Tetragonal GaIn4P2As3 from first principles

This crystal was built from GaAl4P2As3 (I-4m2; itself made from AlAs by substitution) by replacing Al by In.

Our DFT code relaxed the cell in r2SCAN, with our DFT code's soft PAW datasets, plane waves to 500 eV, Gaussian smearing of 0.1 eV. That geometry also served for the hybrid HSE06 (VASP). A copy was also relaxed with PBEsol (our DFT code).

Computing times, on virtual CPUs of a shared AMD EPYC server
Method | k-points | One run
r2SCAN (our DFT code) | 8×8×8 | 2.9 min on 1 CPU
PBEsol (our DFT code) | 8×8×8 | 1.8 min on 1 CPU
HSE06 (VASP) | 4×4×4 | not given
B3LYP (our DFT code) | 4×4×4 | 82 s on 2 CPUs
One run is the wall time to compute the 10-atom cell from scratch, at fixed geometry with those k-points, plus any analysis of its bands, orbitals and charges, which differs between methods. Semilocal runs correct the energies, forces and stresses of B3LYP (our DFT code) for a coarse k-mesh, and a single run's time leaves them out.

The formation energy's elemental references include orthorhombic P.

The crystal is tetragonal (I-4m2). Its primitive cell in POSCAR format:
GaIn4P2As3
1.0
-2.9617 0 -2.9617
2.9617 0 -2.9617
-2.9617 -14.909 0
In P Ga As
4 2 1 3
Direct
0.6971 0.3029 0.6057
0.0916 0.9084 0.8168
0.9084 0.0916 0.1832
0.3029 0.6971 0.3943
0.5419 0.9581 0.9161
0.9581 0.5419 0.0839
0.5 0.5 0
0.1444 0.3556 0.7112
0.3556 0.1444 0.2888
0.75 0.75 0.5

At 0 K, r2SCAN finds no imaginary vibration at the zone centre.

Property | Method and value
Band gap (eV) | r2SCAN gives 0.48, HSE06 gives 0.82, PBEsol gives 0.02
Formation energy (eV/atom) | r2SCAN gives −0.384, PBEsol gives −0.212
Volume per atom (Å³) | r2SCAN gives 26.16, PBEsol gives 25.87
Bulk modulus (GPa) | PBEsol gives 62

In r2SCAN the gap is direct; the valence edge is mainly As p and P p; the conduction edge is mainly In s and As s.